Relaxed structures: W2Co

Films of W2Co were cut with (100) or (101) faces. Each has the bulk's composition, and bare surfaces. The in-plane lattice was held at the bulk's, and all atoms relaxed.

The (100) surface of W2Co (I4/mcm), 11.8 Å film, relaxed in r2SCAN (VASP):
24
Lattice="5.9435 0 0 0 4.7455 0 0 0 23.7774" pbc="T T F"
W 0.852 0 6.743
W 5.091 2.373 6.743
Co 2.972 1.186 7.366
Co 2.972 3.559 7.366
W 4.956 0 8.386
W 0.988 2.373 8.386
W 2.044 0 9.448
W 3.899 2.373 9.448
Co 0 1.186 10.4
Co 0 3.559 10.4
W 3.914 0 11.352
W 2.029 2.373 11.352
W 0.942 0 12.426
W 5.001 2.373 12.426
Co 2.972 1.186 13.378
Co 2.972 3.559 13.378
W 5.016 0 14.33
W 0.927 2.373 14.33
W 1.984 0 15.391
W 3.959 2.373 15.391
Co 0 1.186 16.411
Co 0 3.559 16.411
W 3.824 0 17.034
W 2.119 2.373 17.034

The (100) surface of W2Co (I4/mcm), 11.8 Å film, relaxed in PBEsol (GPAW):
24
Lattice="5.9254 0 0 0 4.7218 0 0 0 23.7774" pbc="T T F"
W 0.849 0 6.766
W 5.077 2.361 6.766
Co 2.963 1.18 7.371
Co 2.963 3.541 7.371
W 4.935 0 8.403
W 0.991 2.361 8.403
W 2.042 0 9.449
W 3.883 2.361 9.449
Co 0 1.18 10.405
Co 0 3.541 10.405
W 3.899 0 11.351
W 2.026 2.361 11.351
W 0.937 0 12.426
W 4.989 2.361 12.426
Co 2.963 1.18 13.372
Co 2.963 3.541 13.372
W 5.005 0 14.328
W 0.921 2.361 14.328
W 1.972 0 15.374
W 3.953 2.361 15.374
Co 0 1.18 16.406
Co 0 3.541 16.406
W 3.811 0 17.012
W 2.114 2.361 17.012

The (101) surface of W2Co (I4/mcm), 11.1 Å film, relaxed in r2SCAN (VASP):
18
Lattice="4.8262 -0.0025 0 -1.1641 4.6837 0 0 0 22.8912" pbc="T T F"
W 1.837 3.85 6.684
Co -0.579 4.15 6.777
W 4.103 1.691 7.242
W 1.803 1.159 8.308
Co 0.546 3.312 8.667
W 2.985 3.995 9.003
W 4.143 1.705 10.177
Co 1.734 2.41 10.52
W 0.492 4.596 10.853
W 2.989 4 12.038
Co 2.911 1.502 12.371
W 0.501 2.207 12.714
W 0.496 4.601 13.888
Co 4.099 0.6 14.224
W 2.842 2.753 14.583
W 0.542 2.222 15.65
Co -0.767 4.449 16.115
W 2.807 0.062 16.207

The (101) surface of W2Co (I4/mcm), 11.1 Å film, relaxed in PBEsol (GPAW):
18
Lattice="4.8093 -0.0007 0 -1.1583 4.6677 0 0 0 22.8912" pbc="T T F"
W 1.845 3.798 6.708
Co -0.571 4.158 6.79
W 4.088 1.686 7.253
W 1.806 1.156 8.319
Co 0.549 3.303 8.676
W 2.985 3.983 9.026
W 4.134 1.7 10.181
Co 1.732 2.4 10.524
W 0.49 4.58 10.858
W 2.982 3.989 12.034
Co 2.898 1.501 12.367
W 0.496 2.201 12.71
W 0.487 4.586 13.865
Co 4.081 0.599 14.216
W 2.824 2.745 14.572
W 0.542 2.215 15.638
Co -0.766 4.412 16.102
W 2.785 0.104 16.183
